Relaxed structures: In5N2P2As

Films of In5N2P2As with (100) faces were cut to different thicknesses. Each has the bulk's composition, and bare surfaces. Indices refer to the conventional cell of the ordered crystal (I-4m2). The in-plane lattice was held at the bulk's, and all atoms relaxed.

The (100) surface of In5N2P2As (I-4m2), 3.9 Å film, relaxed in PBEsol (VASP):
20
Lattice="3.9443 0 0 0 27.5841 0 0 0 14.9721" pbc="T T F"
As 0 20.442 3.214
In 1.972 19.274 4.338
In 0 22.588 4.658
N 1.972 23.374 5.048
N 1.972 17.453 5.295
P 0 26.877 5.388
In 0 16.601 5.473
In 1.972 25.391 5.451
P 0 14.128 5.764
In 1.972 13.856 7.232
In 0 0.064 7.74
P 1.972 0.336 9.209
In 1.972 2.809 9.5
In 0 11.599 9.522
P 1.972 13.085 9.584
N 0 3.661 9.677
N 0 9.582 9.924
In 1.972 8.796 10.314
In 0 5.482 10.634
As 1.972 6.65 11.758

The (100) surface of In5N2P2As (I-4m2), 5.9 Å film, relaxed in PBEsol (VASP):
30
Lattice="3.9443 0 0 0 27.5841 0 0 0 16.9443" pbc="T T F"
As 0 20.741 6.027
P 0 15.76 6.119
P 0 25.75 6.169
N 0 3.836 6.662
In 1.972 8.871 6.738
N 0 9.718 6.671
In 1.972 14.391 6.735
In 1.972 2.969 6.764
In 1.972 19.32 6.821
In 1.972 24.412 6.852
P 1.972 0.998 8.472
In 0 5.048 8.472
As 1.972 6.78 8.472
In 0 10.939 8.472
P 1.972 12.535 8.472
In 0 16.833 8.472
N 1.972 17.942 8.472
In 0 21.874 8.472
N 1.972 22.998 8.472
In 0 26.966 8.472
In 1.972 19.32 10.123
In 1.972 24.412 10.092
In 1.972 2.969 10.18
In 1.972 8.871 10.206
In 1.972 14.391 10.209
N 0 3.836 10.282
N 0 9.718 10.273
P 0 15.76 10.825
P 0 25.75 10.776
As 0 20.741 10.917

The (100) surface of In5N2P2As (I-4m2), 7.9 Å film, relaxed in PBEsol (VASP):
40
Lattice="3.9443 0 0 0 27.5841 0 0 0 18.9164" pbc="T T F"
N 0 3.82 5.768
In 1.972 3.011 5.903
In 1.972 9.262 6.151
N 0 10.075 6.246
P 0 25.195 6.183
P 0 16.077 6.971
As 0 20.556 7.012
As 1.972 6.912 7.349
In 1.972 24.216 7.34
In 0 5.227 7.381
In 1.972 14.628 7.39
P 1.972 1.123 7.627
In 0 27.144 7.816
In 1.972 19.22 8.034
In 0 10.951 8.203
P 1.972 12.466 8.635
In 0 22.021 9.23
N 1.972 23.152 9.184
N 0 4.056 9.264
In 1.972 2.938 9.463
In 0 16.73 9.454
In 1.972 8.228 9.686
N 0 9.36 9.732
N 1.972 17.848 9.652
P 0 26.258 10.281
In 1.972 24.743 10.714
In 0 5.428 10.882
In 1.972 13.352 11.101
P 0 14.915 11.289
In 0 0.836 11.526
In 1.972 19.02 11.536
In 0 10.424 11.577
As 0 20.704 11.567
P 1.972 2.285 11.945
As 1.972 6.764 11.904
P 1.972 11.403 12.734
N 1.972 23.867 12.67
In 0 23.054 12.765
In 0 16.803 13.013
N 1.972 17.612 13.148
